Relaxed structures: GeSiN2O

Films of GeSiN2O with (010) faces were cut to different thicknesses. Each has the bulk's composition, and bare surfaces. Indices refer to the conventional cell of the ordered crystal (Cm). The in-plane lattice was held at the bulk's, and all atoms relaxed.

The (010) surface of GeSiN2O (Cm), 4.5 Å film, relaxed in PBEsol (VASP):
15
Lattice="9.0549 -0.0001 0 -0.0464 4.7807 0 0 0 15.9831" pbc="T T F"
O 0.044 3.749 5.881
N 2.192 1.935 6.413
N 6.813 1.806 6.475
Si 1.45 3.369 6.637
Ge 7.485 3.382 6.564
O 4.575 0.88 7.992
Si 6.187 1.196 7.992
Ge 2.814 1.257 7.992
N 1.832 4.363 7.992
N 7.087 4.464 7.992
Si 1.45 3.369 9.346
Ge 7.485 3.382 9.419
N 6.813 1.806 9.508
N 2.192 1.935 9.57
O 0.044 3.749 10.102

The (010) surface of GeSiN2O (Cm), 6.0 Å film, relaxed in PBEsol (VASP):
20
Lattice="9.0549 -0.0001 0 -0.0464 4.7807 0 0 0 17.4746" pbc="T T F"
O 0.032 3.779 5.946
N 2.152 1.975 6.372
N 6.809 1.864 6.478
Si 1.41 3.383 6.723
Ge 7.521 3.4 6.7
O 4.583 0.707 7.843
Ge 2.848 1.182 7.805
Si 6.176 1.152 7.889
N 1.857 4.368 8.035
N 7.105 4.489 8.062
N 6.407 1.978 9.44
N 2.601 2.098 9.412
O 0.032 3.097 9.632
Si 1.626 3.542 9.586
Ge 7.352 3.572 9.669
Ge 3.016 1.009 10.775
Si 5.96 0.992 10.751
N 2.259 4.254 10.996
N 6.656 4.366 11.102
O 4.582 1.388 11.529

The (010) surface of GeSiN2O (Cm), 7.5 Å film, relaxed in PBEsol (VASP):
25
Lattice="9.0549 -0.0001 0 -0.0464 4.7807 0 0 0 18.9661" pbc="T T F"
O 0.047 3.832 5.911
N 2.115 1.971 6.43
N 6.871 1.858 6.52
Ge 7.52 3.431 6.615
Si 1.411 3.407 6.708
O 4.573 0.735 7.718
Ge 2.865 1.214 7.871
Si 6.139 1.167 7.913
N 1.87 4.385 8.028
N 7.072 4.494 8.002
N 6.361 1.942 9.483
N 2.636 2.087 9.483
O 0.029 2.963 9.483
Si 1.612 3.483 9.483
Ge 7.353 3.479 9.483
N 1.87 4.385 10.939
N 7.072 4.494 10.964
Ge 2.865 1.214 11.095
Si 6.139 1.167 11.053
O 4.573 0.735 11.249
Si 1.411 3.407 12.258
N 6.871 1.858 12.446
Ge 7.52 3.431 12.351
N 2.115 1.971 12.537
O 0.047 3.832 13.056

The (010) surface of GeSiN2O (Cm), 8.9 Å film, relaxed in PBEsol (VASP):
30
Lattice="9.0549 -0.0001 0 -0.0464 4.7807 0 0 0 20.4577" pbc="T T F"
O 0.034 3.862 5.946
N 2.11 1.997 6.396
N 6.877 1.867 6.521
Si 1.398 3.419 6.728
Ge 7.52 3.439 6.661
O 4.576 0.773 7.718
Ge 2.86 1.223 7.818
Si 6.151 1.178 7.91
N 1.886 4.396 8.042
N 7.05 4.494 8.044
N 2.624 2.101 9.436
O 0.028 2.939 9.352
N 6.378 1.962 9.483
Si 1.58 3.491 9.503
Ge 7.389 3.5 9.542
Ge 2.884 1.11 10.915
Si 6.131 1.1 10.955
N 1.828 4.353 10.975
N 7.128 4.491 11.022
O 4.579 0.548 11.106
N 6.437 2.006 12.416
N 2.546 2.104 12.413
Si 1.601 3.569 12.548
Ge 7.365 3.613 12.64
O 0.026 3.164 12.74
Si 5.948 1.029 13.73
Ge 3.015 1.049 13.797
N 2.327 4.257 13.936
N 6.615 4.387 14.062
O 4.585 1.472 14.512
